Relaxed structures: HInO2

In HInO2, every In atom was replaced by Al, Sc or Ga. Each began in the structure of HInO2, and the atoms and the lattice relaxed within its symmetry.

HScO2 (Pmn21), relaxed in PBEsol (VASP):
{"group": "Pmn2_1", "cell": {"a": 3.183, "b": 4.558, "c": 5.126}, "sites": [["H", "2a", 0, 0.8055, 0.4797], ["O", "2a", 0, 0.5147, 0.6443], ["O", "2a", 0, 0.9875, 0.3601], ["Sc", "2a", 0, 0.7238, 0.9979]]}

HGaO2 (Pmn21), held on the lattice of HInO2, relaxed in PBEsol (VASP):
{"group": "Pmn2_1", "cell": {"a": 3.293, "b": 4.555, "c": 5.295}, "sites": [["Ga", "2a", 0, 0.6943, 0.9797], ["H", "2a", 0, 0.8576, 0.4823], ["O", "2a", 0, 0.0367, 0.3705], ["O", "2a", 0, 0.5028, 0.6495]]}
